Relaxed structures: SnSi2Ge3

In SnSi2Ge3, one Sn atom in 8 (site 1 of 2) was replaced by Mg, Al or In. All runs used one cell of 48 atoms, in which the atoms and the lattice relaxed.

SnSi2Ge3 (P3m1), relaxed in PBEsol (our DFT code):
{"group": "P3m1", "cell": {"a": 4.039, "c": 20.026}, "sites": [["Ge", "1a", 0, 0, 0.3366], ["Ge", "1a", 0, 0, 0.8266], ["Ge", "1c", "2/3", "1/3", 0.5209], ["Ge", "1c", "2/3", "1/3", 0.6423], ["Ge", "1c", "2/3", "1/3", 0.8666], ["Ge", "1c", "2/3", "1/3", 0.9902], ["Si", "1a", 0, 0, 0.0275], ["Si", "1a", 0, 0, 0.1459], ["Si", "1c", "2/3", "1/3", 0.181], ["Si", "1c", "2/3", "1/3", 0.2993], ["Sn", "1a", 0, 0, 0.4685], ["Sn", "1a", 0, 0, 0.6946]]}

SnSi2Ge3 (P3m1), relaxed in LDA (CP2K):
{"group": "P3m1", "cell": {"a": 3.987, "c": 19.771}, "sites": [["Ge", "1a", 0, 0, 0.1745], ["Ge", "1a", 0, 0, 0.6618], ["Ge", "1c", "2/3", "1/3", 0.011], ["Ge", "1c", "2/3", "1/3", 0.1344], ["Ge", "1c", "2/3", "1/3", 0.3574], ["Ge", "1c", "2/3", "1/3", 0.4788], ["Si", "1a", 0, 0, 0.8544], ["Si", "1a", 0, 0, 0.9733], ["Si", "1c", "2/3", "1/3", 0.6997], ["Si", "1c", "2/3", "1/3", 0.8185], ["Sn", "1a", 0, 0, 0.3062], ["Sn", "1a", 0, 0, 0.5301]]}

Mg substituting for Sn (site 1 of 2) in SnSi2Ge3 (P3m1), 1 in 8, relaxed in r2SCAN (our DFT code):
{"group": "P3m1", "cell": {"a": 8.014, "c": 20.301}, "sites": [["Ge", "1a", 0, 0, 0.5255], ["Ge", "1a", 0, 0, 0.6461], ["Ge", "1a", 0, 0, 0.8645], ["Ge", "1a", 0, 0, 0.9877], ["Ge", "1c", "2/3", "1/3", 0.3375], ["Ge", "1c", "2/3", "1/3", 0.8288], ["Ge", "3d", 0.0023, 0.5011, 0.9899], ["Ge", "3d", 0.0041, 0.502, 0.5209], ["Ge", "3d", 0.1662, 0.3325, 0.3371], ["Ge", "3d", 0.1682, 0.3364, 0.8253], ["Ge", "3d", 0.5009, 0.0018, 0.8684], ["Ge", "3d", 0.511, 0.022, 0.6388], ["Mg", "1c", "2/3", "1/3", 0.7054], ["Si", "1a", 0, 0, 0.1819], ["Si", "1a", 0, 0, 0.2984], ["Si", "1c", "2/3", "1/3", 0.0273], ["Si", "1c", "2/3", "1/3", 0.1447], ["Si", "3d", 0.1662, 0.3324, 0.0282], ["Si", "3d", 0.1663, 0.3326, 0.1451], ["Si", "3d", 0.5, 0, 0.1818], ["Si", "3d", 0.5002, 0.0003, 0.2989], ["Sn", "1c", "2/3", "1/3", 0.4679], ["Sn", "3d", 0.1643, 0.3287, 0.4674], ["Sn", "3d", 0.1726, 0.3452, 0.6929]]}

Mg substituting for Sn (site 1 of 2) in SnSi2Ge3 (P3m1), 1 in 8, relaxed in PBEsol (our DFT code):
{"group": "P3m1", "cell": {"a": 7.99, "c": 20.282}, "sites": [["Ge", "1a", 0, 0, 0.5274], ["Ge", "1a", 0, 0, 0.6483], ["Ge", "1a", 0, 0, 0.8641], ["Ge", "1a", 0, 0, 0.9875], ["Ge", "1c", "2/3", "1/3", 0.3364], ["Ge", "1c", "2/3", "1/3", 0.8326], ["Ge", "3d", 0.0008, 0.5004, 0.8691], ["Ge", "3d", 0.003, 0.5015, 0.9907], ["Ge", "3d", 0.0042, 0.5021, 0.5201], ["Ge", "3d", 0.1662, 0.3323, 0.3365], ["Ge", "3d", 0.1683, 0.3367, 0.8246], ["Ge", "3d", 0.5155, 0.0311, 0.6381], ["Mg", "1c", "2/3", "1/3", 0.7099], ["Si", "1a", 0, 0, 0.1818], ["Si", "1a", 0, 0, 0.298], ["Si", "1c", "2/3", "1/3", 0.0273], ["Si", "1c", "2/3", "1/3", 0.1447], ["Si", "3d", 0, 0.5, 0.1815], ["Si", "3d", 0.1658, 0.3317, 0.0286], ["Si", "3d", 0.1661, 0.3323, 0.1453], ["Si", "3d", 0.5001, 0.0002, 0.2984], ["Sn", "1c", "2/3", "1/3", 0.4664], ["Sn", "3d", 0.1632, 0.3264, 0.4668], ["Sn", "3d", 0.1753, 0.3506, 0.6922]]}

Mg substituting for Sn (site 1 of 2) in SnSi2Ge3 (P3m1), 1 in 8, relaxed in LDA (CP2K):
{"group": "P3m1", "cell": {"a": 7.907, "c": 20.003}, "sites": [["Ge", "1a", 0, 0, 0.5256], ["Ge", "1a", 0, 0, 0.6467], ["Ge", "1a", 0, 0, 0.8636], ["Ge", "1a", 0, 0, 0.987], ["Ge", "1c", "2/3", "1/3", 0.3383], ["Ge", "1c", "2/3", "1/3", 0.8299], ["Ge", "3d", 0.0028, 0.5014, 0.9895], ["Ge", "3d", 0.004, 0.502, 0.5202], ["Ge", "3d", 0.1662, 0.3324, 0.338], ["Ge", "3d", 0.1682, 0.3363, 0.8245], ["Ge", "3d", 0.5004, 0.0007, 0.8679], ["Ge", "3d", 0.5104, 0.0207, 0.6385], ["Mg", "1c", "2/3", "1/3", 0.7061], ["Si", "1a", 0, 0, 0.1823], ["Si", "1a", 0, 0, 0.2992], ["Si", "1c", "2/3", "1/3", 0.0266], ["Si", "1c", "2/3", "1/3", 0.1446], ["Si", "3d", 0.1661, 0.3321, 0.0278], ["Si", "3d", 0.1663, 0.3325, 0.1452], ["Si", "3d", 0.5, 0.0001, 0.1821], ["Si", "3d", 0.5001, 0.0002, 0.2997], ["Sn", "1c", "2/3", "1/3", 0.4684], ["Sn", "3d", 0.1642, 0.3283, 0.4681], ["Sn", "3d", 0.1724, 0.3448, 0.6923]]}

Al substituting for Sn (site 1 of 2) in SnSi2Ge3 (P3m1), 1 in 8, spin-polarized, relaxed in r2SCAN (our DFT code):
{"group": "P3m1", "cell": {"a": 8.042, "c": 20.1}, "sites": [["Al", "1c", "2/3", "1/3", 0.6955], ["Ge", "1a", 0, 0, 0.5236], ["Ge", "1a", 0, 0, 0.6439], ["Ge", "1a", 0, 0, 0.8648], ["Ge", "1a", 0, 0, 0.988], ["Ge", "1c", "2/3", "1/3", 0.3377], ["Ge", "1c", "2/3", "1/3", 0.8199], ["Ge", "3d", 0.1667, 0.3334, 0.3383], ["Ge", "3d", 0.1674, 0.3349, 0.8252], ["Ge", "3d", 0.5002, 0.0004, 0.9883], ["Ge", "3d", 0.5002, 0.0005, 0.5238], ["Ge", "3d", 0.502, 0.004, 0.8652], ["Ge", "3d", 0.5094, 0.0188, 0.6439], ["Si", "1a", 0, 0, 0.1817], ["Si", "1a", 0, 0, 0.3], ["Si", "1c", "2/3", "1/3", 0.0271], ["Si", "1c", "2/3", "1/3", 0.1452], ["Si", "3d", 0.0002, 0.5001, 0.2998], ["Si", "3d", 0.0003, 0.5002, 0.1816], ["Si", "3d", 0.1666, 0.3331, 0.1448], ["Si", "3d", 0.1666, 0.3333, 0.0266], ["Sn", "1c", "2/3", "1/3", 0.4691], ["Sn", "3d", 0.1668, 0.3337, 0.4701], ["Sn", "3d", 0.17, 0.3399, 0.6935]]}

Al substituting for Sn (site 1 of 2) in SnSi2Ge3 (P3m1), 1 in 8, spin-polarized, relaxed in PBEsol (our DFT code):
{"group": "P3m1", "cell": {"a": 8.026, "c": 20.043}, "sites": [["Al", "1c", "2/3", "1/3", 0.6977], ["Ge", "1a", 0, 0, 0.5241], ["Ge", "1a", 0, 0, 0.6446], ["Ge", "1a", 0, 0, 0.8655], ["Ge", "1a", 0, 0, 0.9891], ["Ge", "1c", "2/3", "1/3", 0.3354], ["Ge", "1c", "2/3", "1/3", 0.8216], ["Ge", "3d", 0.1667, 0.3333, 0.3366], ["Ge", "3d", 0.1676, 0.3353, 0.8262], ["Ge", "3d", 0.5002, 0.0004, 0.9897], ["Ge", "3d", 0.5003, 0.0006, 0.5233], ["Ge", "3d", 0.5019, 0.0039, 0.8665], ["Ge", "3d", 0.5103, 0.0207, 0.6433], ["Si", "1a", 0, 0, 0.1809], ["Si", "1a", 0, 0, 0.2989], ["Si", "1c", "2/3", "1/3", 0.0279], ["Si", "1c", "2/3", "1/3", 0.1461], ["Si", "3d", 0.0008, 0.5004, 0.2988], ["Si", "3d", 0.0008, 0.5004, 0.1808], ["Si", "3d", 0.1666, 0.3331, 0.0272], ["Si", "3d", 0.1666, 0.3332, 0.1453], ["Sn", "1c", "2/3", "1/3", 0.4668], ["Sn", "3d", 0.1664, 0.3328, 0.4684], ["Sn", "3d", 0.1709, 0.3417, 0.6945]]}

In substituting for Sn (site 1 of 2) in SnSi2Ge3 (P3m1), 1 in 8, relaxed in r2SCAN (our DFT code):
{"group": "P3m1", "cell": {"a": 8.065, "c": 20.164}, "sites": [["Ge", "1a", 0, 0, 0.523], ["Ge", "1a", 0, 0, 0.6436], ["Ge", "1a", 0, 0, 0.8654], ["Ge", "1a", 0, 0, 0.9888], ["Ge", "1c", "2/3", "1/3", 0.3377], ["Ge", "1c", "2/3", "1/3", 0.8271], ["Ge", "3d", 0.001, 0.5005, 0.9898], ["Ge", "3d", 0.0021, 0.5011, 0.5214], ["Ge", "3d", 0.1665, 0.3329, 0.3372], ["Ge", "3d", 0.1674, 0.3347, 0.8256], ["Ge", "3d", 0.5004, 0.0008, 0.8672], ["Ge", "3d", 0.5036, 0.0073, 0.6408], ["In", "1c", "2/3", "1/3", 0.6987], ["Si", "1a", 0, 0, 0.1815], ["Si", "1a", 0, 0, 0.2991], ["Si", "1c", "2/3", "1/3", 0.0272], ["Si", "1c", "2/3", "1/3", 0.1451], ["Si", "3d", 0.1665, 0.333, 0.0276], ["Si", "3d", 0.1665, 0.333, 0.1453], ["Si", "3d", 0.5, 0.0001, 0.1815], ["Si", "3d", 0.5001, 0.0003, 0.2994], ["Sn", "1c", "2/3", "1/3", 0.4692], ["Sn", "3d", 0.1658, 0.3316, 0.4686], ["Sn", "3d", 0.1694, 0.3387, 0.6935]]}

In substituting for Sn (site 1 of 2) in SnSi2Ge3 (P3m1), 1 in 8, relaxed in PBEsol (our DFT code):
{"group": "P3m1", "cell": {"a": 8.041, "c": 20.121}, "sites": [["Ge", "1a", 0, 0, 0.5233], ["Ge", "1a", 0, 0, 0.6438], ["Ge", "1a", 0, 0, 0.8664], ["Ge", "1a", 0, 0, 0.99], ["Ge", "1c", "2/3", "1/3", 0.3355], ["Ge", "1c", "2/3", "1/3", 0.8287], ["Ge", "3d", 0.001, 0.5005, 0.9912], ["Ge", "3d", 0.003, 0.5015, 0.5208], ["Ge", "3d", 0.1665, 0.3329, 0.335], ["Ge", "3d", 0.1675, 0.3349, 0.8269], ["Ge", "3d", 0.5002, 0.0004, 0.8684], ["Ge", "3d", 0.504, 0.008, 0.6399], ["In", "1c", "2/3", "1/3", 0.7007], ["Si", "1a", 0, 0, 0.1807], ["Si", "1a", 0, 0, 0.298], ["Si", "1c", "2/3", "1/3", 0.028], ["Si", "1c", "2/3", "1/3", 0.1459], ["Si", "3d", 0.0002, 0.5001, 0.1808], ["Si", "3d", 0.1664, 0.3327, 0.0284], ["Si", "3d", 0.1665, 0.3331, 0.1461], ["Si", "3d", 0.5, 0, 0.2983], ["Sn", "1c", "2/3", "1/3", 0.467], ["Sn", "3d", 0.1651, 0.3301, 0.4663], ["Sn", "3d", 0.1698, 0.3395, 0.6951]]}

In substituting for Sn (site 1 of 2) in SnSi2Ge3 (P3m1), 1 in 8, relaxed in LDA (CP2K):
{"group": "P3m1", "cell": {"a": 7.951, "c": 19.851}, "sites": [["Ge", "1a", 0, 0, 0.5226], ["Ge", "1a", 0, 0, 0.6436], ["Ge", "1a", 0, 0, 0.8653], ["Ge", "1a", 0, 0, 0.9887], ["Ge", "1c", "2/3", "1/3", 0.3378], ["Ge", "1c", "2/3", "1/3", 0.8276], ["Ge", "3d", 0.0012, 0.5006, 0.9899], ["Ge", "3d", 0.0027, 0.5014, 0.5209], ["Ge", "3d", 0.1664, 0.3329, 0.3372], ["Ge", "3d", 0.1674, 0.3347, 0.8257], ["Ge", "3d", 0.5002, 0.0005, 0.8672], ["Ge", "3d", 0.503, 0.0059, 0.6403], ["In", "1c", "2/3", "1/3", 0.6994], ["Si", "1a", 0, 0, 0.1814], ["Si", "1a", 0, 0, 0.2994], ["Si", "1c", "2/3", "1/3", 0.027], ["Si", "1c", "2/3", "1/3", 0.1455], ["Si", "3d", 0.1664, 0.3328, 0.0275], ["Si", "3d", 0.1665, 0.333, 0.1458], ["Si", "3d", 0.5001, 0.0001, 0.1814], ["Si", "3d", 0.5001, 0.0003, 0.2997], ["Sn", "1c", "2/3", "1/3", 0.4691], ["Sn", "3d", 0.1655, 0.331, 0.4683], ["Sn", "3d", 0.169, 0.3379, 0.6938]]}
